Ru2CoSi (F-43m)

This crystal was derived from Fe2CoSi (F-43m) by replacing Fe by Ru.

Method
Structure relaxed by r2SCAN in our DFT code. Relaxed separately: the hybrid HSE06 (our DFT code) and PBEsol (our DFT code).

Computing times, on virtual CPUs of a shared Intel Xeon server
Method | k-points | One run
r2SCAN (our DFT code) | 12×12×12 | 1.8 min on 1 CPU
PBEsol (our DFT code) | 12×12×12 | 68 s on 1 CPU
SCAN (GPAW) | 12×12×12 | not given
HSEsol (our DFT code) | 10×10×10 | 2.4 min on 8 CPUs
HSE06 (our DFT code) | 10×10×10 | 68 s on 8 CPUs
RPA@PBEsol (VASP) | n/a | not given
PBEsol+DMFT (w2dynamics) | 18×18×18 | not given
One run is the wall time to compute the 4-atom cell from scratch, at fixed geometry with those k-points, plus any analysis of its bands, orbitals and charges, which differs between methods. The RPA's time for a cell covers about twenty starts of its program, on the primitive cell and several k-meshes, which count as one run. DMFT's k-points and times are for primitive cells, which can have fewer atoms, and one run covers its bands and all the iterations of its loop.

A machine-learned potential finds that this structure, once disturbed, distorts and gains at least 219 meV per atom. r2SCAN tends to overstate a metal's moments. HSE06 tends to make a metal's bands too wide and its moments too large, so a GGA is often nearer to measurement. The density of states is a broadened average over interpolated bands, and can be 20% or more from the value at the Fermi level itself. Bulk Ru2CoSi was computed with parallel spins. At its relaxed geometry under PBEsol, one antiparallel start ends about 20 meV per magnetic atom higher, and no other order was tried. That test may not hold for r2SCAN, which finds much larger moments.

Properties
Method | Formation energy (eV/atom) | Spin moment per atom (μB) | Volume per atom (Å³) | Density of states at E_F (states/eV per atom)
r2SCAN | −0.064 | 1.06 | 12.90 | 0.55
HSE06 | −0.267 | 1.20 | 13.02 | 0.27
PBEsol | 0.012 | 0.57 | 12.48 | 1.40

It has no band gap in r2SCAN, and the states at the Fermi level are mainly Ru d. It has none in HSEsol or HSE06 either. Dynamical mean-field theory (PBEsol+DMFT in w2dynamics; U = 7.3 eV and J = 0.88 eV on Co d; U = 4.7 eV and J = 0.62 eV on Ru d) describes the paramagnet at 600 K. Such results depend on U and J. The paramagnet is a metal whose quasiparticles are damped, so its mass enhancement is rough. It has a mass enhancement of 2.8 and unscreened d moments of up to 1.1 μB.

Stability
At 0 K, PBEsol finds it unstable against strain, though the hybrid HSEsol in our DFT code finds no imaginary vibration at the zone centre. The RPA's numerical error is about 5 meV per atom in a crystal with a clear gap and 15 in one without (40 in a magnetic metal), or at times three times that, so it doesn't resolve smaller differences. Its formation energies count from magnetic elements whose own energies can be 0.1 to 0.2 eV per atom off. In RPA@PBEsol (VASP), at the r2SCAN geometry and so with some strain energy, this crystal's formation energy from the elements is 0.063 eV/atom.

Structure
The crystal is cubic (F-43m). Its primitive cell in JSON:
{"lattice_angstrom": [[-2.0895, -2.0895, 2.9549], [0.0, -4.1789, 0.0], [2.0895, -2.0895, 2.9549]], "species": ["Si", "Ru", "Ru", "Co"], "fractional": [[0.25, 0.25, 0.25], [0.0, 0.0, 0.0], [0.75, 0.75, 0.75], [0.5, 0.5, 0.5]]}